Relaxed structures: Ti2CoAl2

In Ti2CoAl2, a fraction x of the Co atoms was replaced by Cu. Every composition used one cell of 10 atoms with 2 of these sites, and the atoms and the lattice relaxed.

Ti2CoAl2 (I4mm), relaxed in vdW-DF3-opt2 (Quantum ESPRESSO):
{"group": "I4mm", "cell": {"a": 2.8, "c": 18.342}, "sites": [["Al", "2a", 0, 0, 0.0043], ["Al", "2a", 0, 0, 0.7829], ["Co", "2a", 0, 0, 0.2026], ["Ti", "2a", 0, 0, 0.3926], ["Ti", "2a", 0, 0, 0.6176]]}

Ti2CoAl2 (I4mm), relaxed in HSE06 (our DFT code):
{"group": "I4mm", "cell": {"a": 2.778, "c": 18.59}, "sites": [["Al", "2a", 0, 0, 0.0042], ["Al", "2a", 0, 0, 0.7824], ["Co", "2a", 0, 0, 0.2041], ["Ti", "2a", 0, 0, 0.3918], ["Ti", "2a", 0, 0, 0.6175]]}

Ti2CoAl2 (I4mm), relaxed in LDA (SIESTA):
{"group": "I4mm", "cell": {"a": 2.766, "c": 18.083}, "sites": [["Al", "2a", 0, 0, 0.0042], ["Al", "2a", 0, 0, 0.7826], ["Co", "2a", 0, 0, 0.2027], ["Ti", "2a", 0, 0, 0.3924], ["Ti", "2a", 0, 0, 0.6181]]}

Ti4CoCuAl4 (Amm2), relaxed in PBEsol (our DFT code):
{"group": "Amm2", "cell": {"a": 3.999, "b": 3.996, "c": 18.157}, "sites": [["Al", "2a", 0, 0, 0.2142], ["Al", "2a", 0, 0, 0.9958], ["Al", "2b", 0.5, 0, 0.496], ["Al", "2b", 0.5, 0, 0.7143], ["Co", "2a", 0, 0, 0.8015], ["Cu", "2b", 0.5, 0, 0.293], ["Ti", "2a", 0, 0, 0.3859], ["Ti", "2a", 0, 0, 0.6074], ["Ti", "2b", 0.5, 0, 0.1051], ["Ti", "2b", 0.5, 0, 0.8869]]}

Ti4CoCuAl4 (Amm2), relaxed in vdW-DF3-opt2 (Quantum ESPRESSO):
{"group": "Amm2", "cell": {"a": 4.008, "b": 4.005, "c": 18.243}, "sites": [["Al", "2a", 0, 0, 0.2139], ["Al", "2a", 0, 0, 0.9959], ["Al", "2b", 0.5, 0, 0.4959], ["Al", "2b", 0.5, 0, 0.714], ["Co", "2a", 0, 0, 0.8016], ["Cu", "2b", 0.5, 0, 0.293], ["Ti", "2a", 0, 0, 0.386], ["Ti", "2a", 0, 0, 0.6074], ["Ti", "2b", 0.5, 0, 0.1051], ["Ti", "2b", 0.5, 0, 0.8871]]}

Ti4CoCuAl4 (Amm2), relaxed in HSE06 (our DFT code):
{"group": "Amm2", "cell": {"a": 4.013, "b": 4.01, "c": 18.264}, "sites": [["Al", "2a", 0, 0, 0.2134], ["Al", "2a", 0, 0, 0.9954], ["Al", "2b", 0.5, 0, 0.4956], ["Al", "2b", 0.5, 0, 0.7136], ["Co", "2a", 0, 0, 0.8025], ["Cu", "2b", 0.5, 0, 0.2924], ["Ti", "2a", 0, 0, 0.3855], ["Ti", "2a", 0, 0, 0.6086], ["Ti", "2b", 0.5, 0, 0.1054], ["Ti", "2b", 0.5, 0, 0.8876]]}

Ti4CoCuAl4 (Amm2), relaxed in LDA (SIESTA):
{"group": "Amm2", "cell": {"a": 3.955, "b": 3.952, "c": 17.99}, "sites": [["Al", "2a", 0, 0, 0.0039], ["Al", "2a", 0, 0, 0.7856], ["Al", "2b", 0.5, 0, 0.2855], ["Al", "2b", 0.5, 0, 0.504], ["Co", "2a", 0, 0, 0.1993], ["Cu", "2b", 0.5, 0, 0.707], ["Ti", "2a", 0, 0, 0.3925], ["Ti", "2a", 0, 0, 0.6142], ["Ti", "2b", 0.5, 0, 0.1132], ["Ti", "2b", 0.5, 0, 0.8948]]}

Ti2CuAl2 (I4mm), relaxed in vdW-DF3-opt2 (Quantum ESPRESSO):
{"group": "I4mm", "cell": {"a": 2.834, "c": 18.521}, "sites": [["Al", "2a", 0, 0, 0.2107], ["Al", "2a", 0, 0, 0.9973], ["Cu", "2a", 0, 0, 0.7947], ["Ti", "2a", 0, 0, 0.3922], ["Ti", "2a", 0, 0, 0.6051]]}
